AgFeSbO4 (P4322)

The starting structure is that of LiCoSbO4 (P4322), with Co replaced by Fe, and Li replaced by Ag.

Method
VASP relaxed the atoms and the lattice in PBE+U, with PBE PAW potentials (O, Fe_pv, Ag, Sb), a 520 eV cutoff, Gaussian smearing of 0.05 eV, U = 5.3 eV on Fe d and 4×4×3 k-points along the computed cell's own vectors. r2SCAN was run once at that geometry, with no U, from the same starting spins. The spins are collinear and spin–orbit coupling is left out, so no moment has an orbital part. An atom's moment is the part within a sphere round it, so the atoms' moments needn't add up to the cell's. In a test, such moments on V to Ni lay typically 0.2 to 0.4 μB from measured ordered moments. In a test, a search of spin orders like the one below ended with antiparallel spins for three in four known antiferromagnets, and with parallel ones for seven in eight ferromagnets.

Computing times, on virtual CPUs of a shared Intel Xeon server
Method | k-points | Work | Runs | Total CPU time
PBE+U (VASP) | 4×4×3 | 1 cell of 28 atoms, relaxed | 5 | 5.3 h
r2SCAN (VASP) | 4×4×3 | 1 cell of 28 atoms, fixed geometry | 1 | 68 min
A total includes any relaxation, mostly from another method's geometry, and further runs for band edges, spin states, other properties or references, whose cells and meshes can differ.

The PBE+U formation energy is against the pure elements, each relaxed by the same method but with no U on Fe. It includes the fitted corrections of Wang et al. (2021) that the Materials Project uses: −0.687 eV for each O and −2.256 eV for each Fe. In a test on known compounds, such values lay typically 0.05 eV per atom from measured enthalpies, and over 0.18 in one case of ten. It doesn't show whether the crystal is stable against other compounds.

Structure
The crystal is tetragonal (P4322). Its 28-atom cell in JSON:
{"lattice_angstrom": [[6.5985, 0.0, 0.0], [0.0, 6.5985, 0.0], [0.0, 0.0, 8.566]], "species": ["O", "O", "O", "O", "O", "O", "O", "O", "O", "O", "O", "O", "O", "O", "O", "O", "Fe", "Fe", "Fe", "Fe", "Ag", "Ag", "Ag", "Ag", "Sb", "Sb", "Sb", "Sb"], "fractional": [[0.7975, 0.5299, 0.4498], [0.2025, 0.5299, 0.5502], [0.5299, 0.7975, 0.8002], [0.4701, 0.7975, 0.1998], [0.5299, 0.2025, 0.6998], [0.4701, 0.2025, 0.3002], [0.7975, 0.4701, 0.0502], [0.2025, 0.4701, 0.9498], [0.968, 0.7846, 0.7384], [0.032, 0.7846, 0.2616], [0.7846, 0.968, 0.5116], [0.2154, 0.968, 0.4884], [0.7846, 0.032, 0.9884], [0.2154, 0.032, 0.0116], [0.032, 0.2154, 0.2384], [0.968, 0.2154, 0.7616], [0.7579, 0.2421, 0.375], [0.2421, 0.2421, 0.625], [0.7579, 0.7579, 0.125], [0.2421, 0.7579, 0.875], [0.6886, 0.5, 0.75], [0.3114, 0.5, 0.25], [0.5, 0.6886, 0.5], [0.5, 0.3114, 0.0], [0.0, 0.7382, 0.5], [0.7382, 0.0, 0.75], [0.2618, 0.0, 0.25], [0.0, 0.2618, 0.0]]}

Spin moments in μB, in the same order of atoms:
PBE+U: 0.02 −0.02 0.02 −0.02 −0.02 0.02 −0.02 0.02 0.02 −0.02 0.02 −0.02 −0.02 0.02 0.02 −0.02 3.74 −3.74 −3.74 3.74 0.00 0.00 0.00 0.00 0.00 0.00 0.00 0.00
r2SCAN: 0.06 −0.06 0.06 −0.06 −0.06 0.06 −0.06 0.06 0.04 −0.04 0.04 −0.04 −0.04 0.04 0.04 −0.04 3.66 −3.66 −3.66 3.66 0.00 0.00 0.00 0.00 0.00 0.00 0.00 0.00

Results
Property | Method and value
Net spin moment of the 28-atom cell | PBE+U gives 0.00 μB, r2SCAN gives 0.00 μB
Formation energy | PBE+U gives −1.402 eV/atom
Volume | PBE+U gives 13.32 Å³ per atom

In PBE+U the state given has antiparallel spins that cancel, and a gap at the computed k-points. Its spins started with sizes of 5 μB on Fe. The crystal was first relaxed from a start with parallel spins, and two other patterns of signs were then tried at that geometry. The lower lay 3 meV per atom of Fe below the first state, so it was relaxed in its turn and is the one given. The first had parallel spins, with a net moment of 16.01 μB for this cell. So small a difference leaves the true order open. The relaxation kept the symmetry of the atoms and their starting spins. Any distortions of under 0.02 Å were then averaged out.